TaNb2W13 (Amm2)

TaNb2W13 was modelled from Ta3W13 (Amm2) by replacing 66.7% of the Ta by Nb in an ordered pattern.

Method
The geometry is from r2SCAN (VASP, 450 eV cutoff) under symmetry constraints. Values from the machine-learned potential MACE-MPA-0 follow a separate relaxation.

Computing times, on virtual CPUs of a shared Intel Xeon server
Method | k-points | One run
r2SCAN (VASP) | 5×5×5 | not given
r2SCAN (GPAW) | 5×5×5 | 32 min on 8 CPUs
MACE-MPA-0 | n/a | under 1 s on 1 CPU
PBEsol+DMFT (w2dynamics) | 6×6×6 | not given
One run is the wall time to compute the 16-atom cell from scratch, at fixed geometry with those k-points, plus any analysis of its bands, orbitals and charges, which differs between methods. DMFT's k-points and times are for primitive cells, which can have fewer atoms, and one run covers its bands and all the iterations of its loop.

The density of states is a broadened average over interpolated bands, and can be 20% or more from the value at the Fermi level itself.

Structure
The crystal is orthorhombic, Amm2 (No. 38), with a = 6.381 Å, b = 9.034 Å, c = 9.037 Å. Its sites are Ta 2a (0, 0, 0.999); Nb 4c (0.251, 0, 0.746); W 2a (0, 0, 0.495), 2b (1/2, 0, 0.999), 2b (1/2, 0, 0.495), 4c (0.251, 0, 0.248), 4d (0, 0.248, 0.247), 4e (1/2, 0.248, 0.247), 8f (0.251, 0.249, 0.497).

Properties
Formation energy (eV/atom): r2SCAN gives −0.051, MACE-MPA-0 gives −0.051
Volume per atom (Å³): r2SCAN gives 16.28, MACE-MPA-0 gives 16.40
Bulk modulus (GPa): MACE-MPA-0 gives 340
Density of states within 0.4 eV of E_F (states/eV per atom): r2SCAN gives 0.38

It has no band gap in r2SCAN, and the states at the Fermi level are mainly W d. Dynamical mean-field theory (PBEsol+DMFT in w2dynamics; U = 3 eV and J = 0.48 eV on Nb d) describes the paramagnet at 600 K. Such results depend on U and J. The paramagnet is a Fermi liquid. It has a mass enhancement of 1.0 and no large unscreened d moment.

Stability
At 0 K, MACE-MPA-0 finds no imaginary vibration at the zone centre.